Relaxed structures: FePdP

In FePdP, every P atom was replaced by As or Sb. Each began in the structure of FePdP, and the atoms and the lattice relaxed within its symmetry.

FePdP (P4/nmm), spin-polarized, relaxed in r2SCAN (VASP):
{"group": "P4/nmm", "origin": 2, "cell": {"a": 3.603, "c": 5.868}, "sites": [["Fe", "2a", 0.25, 0.75, 0], ["P", "2c", 0.25, 0.25, 0.2208], ["Pd", "2c", 0.25, 0.25, 0.6139]]}

FePdP (P4/nmm), spin-polarized, relaxed in PBEsol (VASP):
{"group": "P4/nmm", "origin": 2, "cell": {"a": 3.596, "c": 5.733}, "sites": [["Fe", "2a", 0.25, 0.75, 0], ["P", "2c", 0.25, 0.25, 0.2166], ["Pd", "2c", 0.25, 0.25, 0.617]]}

FePdP (P4/nmm), spin-polarized, relaxed in rVV10 (our DFT code):
{"group": "P4/nmm", "origin": 2, "cell": {"a": 3.699, "c": 5.791}, "sites": [["Fe", "2a", 0.25, 0.75, 0], ["P", "2c", 0.25, 0.25, 0.2091], ["Pd", "2c", 0.25, 0.25, 0.6115]]}

FePdP (P4/nmm), spin-polarized, relaxed in r2SCAN-L (VASP):
{"group": "P4/nmm", "origin": 2, "cell": {"a": 3.629, "c": 5.873}, "sites": [["Fe", "2a", 0.25, 0.75, 0], ["P", "2c", 0.25, 0.25, 0.2175], ["Pd", "2c", 0.25, 0.25, 0.6139]]}

FePdAs (P4/nmm), spin-polarized, relaxed in PBEsol (VASP):
{"group": "P4/nmm", "origin": 2, "cell": {"a": 3.65, "c": 6.136}, "sites": [["As", "2c", 0.25, 0.25, 0.237], ["Fe", "2a", 0.25, 0.75, 0], ["Pd", "2c", 0.25, 0.25, 0.635]]}

FePdAs (P4/nmm), spin-polarized, relaxed in rVV10 (our DFT code):
{"group": "P4/nmm", "origin": 2, "cell": {"a": 3.741, "c": 6.272}, "sites": [["As", "2c", 0.25, 0.25, 0.2379], ["Fe", "2a", 0.25, 0.75, 0], ["Pd", "2c", 0.25, 0.25, 0.638]]}

FePdAs (P4/nmm), spin-polarized, relaxed in r2SCAN-L (VASP):
{"group": "P4/nmm", "origin": 2, "cell": {"a": 3.69, "c": 6.287}, "sites": [["As", "2c", 0.25, 0.25, 0.2389], ["Fe", "2a", 0.25, 0.75, 0], ["Pd", "2c", 0.25, 0.25, 0.6353]]}

FePdSb (P4/nmm), spin-polarized, relaxed in PBEsol (VASP):
{"group": "P4/nmm", "origin": 2, "cell": {"a": 3.893, "c": 6.458}, "sites": [["Fe", "2a", 0.25, 0.75, 0], ["Pd", "2c", 0.25, 0.25, 0.7124], ["Sb", "2c", 0.25, 0.25, 0.2918]]}

FePdSb (P4/nmm), spin-polarized, relaxed in rVV10 (our DFT code):
{"group": "P4/nmm", "origin": 2, "cell": {"a": 3.984, "c": 6.651}, "sites": [["Fe", "2a", 0.25, 0.75, 0], ["Pd", "2c", 0.25, 0.25, 0.7153], ["Sb", "2c", 0.25, 0.25, 0.2924]]}

FePdAs (P4/nmm), held on the lattice of FePdP, spin-polarized, relaxed in r2SCAN (VASP):
{"group": "P4/nmm", "origin": 2, "cell": {"a": 3.603, "c": 5.868}, "sites": [["As", "2c", 0.25, 0.25, 0.244], ["Fe", "2a", 0.25, 0.75, 0], ["Pd", "2c", 0.25, 0.25, 0.6454]]}

FePdAs (P4/nmm), held on the lattice of FePdP, spin-polarized, relaxed in PBEsol (VASP):
{"group": "P4/nmm", "origin": 2, "cell": {"a": 3.596, "c": 5.733}, "sites": [["As", "2c", 0.25, 0.25, 0.2382], ["Fe", "2a", 0.25, 0.75, 0], ["Pd", "2c", 0.25, 0.25, 0.6454]]}

FePdAs (P4/nmm), held on the lattice of FePdP, spin-polarized, relaxed in rVV10 (our DFT code):
{"group": "P4/nmm", "origin": 2, "cell": {"a": 3.699, "c": 5.792}, "sites": [["As", "2c", 0.25, 0.25, 0.2375], ["Fe", "2a", 0.25, 0.75, 0], ["Pd", "2c", 0.25, 0.25, 0.6483]]}

FePdAs (P4/nmm), held on the lattice of FePdP, spin-polarized, relaxed in r2SCAN-L (VASP):
{"group": "P4/nmm", "origin": 2, "cell": {"a": 3.629, "c": 5.873}, "sites": [["As", "2c", 0.25, 0.25, 0.2391], ["Fe", "2a", 0.25, 0.75, 0], ["Pd", "2c", 0.25, 0.25, 0.643]]}
